Relaxed structures: Sn6SiO8

In Sn6SiO8, a fraction x of the Sn atoms was replaced by Pb. Every composition used one cell of 15 atoms with 6 of these sites, and the atoms and the lattice relaxed.

Sn5PbSiO8 (Imm2), unstable to distortion according to a learned potential, relaxed in PBEsol:
{"group": "Imm2", "cell": {"a": 7.314, "b": 7.421, "c": 10.133}, "sites": [["O", "4c", 0.1861, 0.5, 0.6613], ["O", "4c", 0.2203, 0, 0.8918], ["O", "4d", 0, 0.2046, 0.1071], ["O", "4d", 0, 0.3162, 0.8467], ["Pb", "2a", 0, 0, 0.7386], ["Si", "2b", 0, 0.5, 0.7538], ["Sn", "2a", 0, 0, 0.2481], ["Sn", "8e", 0.2406, 0.2367, 0.9989]]}

Sn2Pb4SiO8 (I-4m2), unstable to distortion according to a learned potential, relaxed in PBEsol:
{"group": "I-4m2", "cell": {"a": 7.36, "c": 10.587}, "sites": [["O", "8i", 0, 0.2146, 0.1102], ["O", "8i", 0, 0.3167, 0.8408], ["Pb", "8g", 0.2497, 0.2497, 0.5], ["Si", "2d", 0, 0.5, 0.75], ["Sn", "4e", 0, 0, 0.2342]]}

Sn2Pb4SiO8 (I-4m2), unstable to distortion according to a learned potential, relaxed in r2SCAN+rVV10:
{"group": "I-4m2", "cell": {"a": 7.334, "c": 10.599}, "sites": [["O", "8i", 0, 0.2129, 0.1089], ["O", "8i", 0, 0.3171, 0.8403], ["Pb", "8g", 0.2489, 0.2489, 0.5], ["Si", "2d", 0, 0.5, 0.75], ["Sn", "4e", 0, 0, 0.2332]]}

SnPb5SiO8 (Imm2), unstable to distortion according to a learned potential, relaxed in PBEsol:
{"group": "Imm2", "cell": {"a": 7.368, "b": 7.464, "c": 10.588}, "sites": [["O", "4c", 0.1834, 0.5, 0.6627], ["O", "4c", 0.2247, 0, 0.8898], ["O", "4d", 0, 0.2091, 0.1091], ["O", "4d", 0, 0.319, 0.8439], ["Pb", "2a", 0, 0, 0.7558], ["Pb", "8e", 0.2495, 0.2464, 0.9988], ["Si", "2b", 0, 0.5, 0.7529], ["Sn", "2a", 0, 0, 0.2349]]}

Pb6SiO8 (F-43m), unstable to distortion according to a learned potential, relaxed in r2SCAN+rVV10:
{"group": "F-43m", "cell": {"a": 10.55}, "sites": [["O", "16e", 0.1084, 0.1084, 0.1084], ["O", "16e", 0.1598, 0.1598, 0.8402], ["Pb", "24f", 0, 0, 0.2457], ["Si", "4d", 0.25, 0.25, 0.75]]}
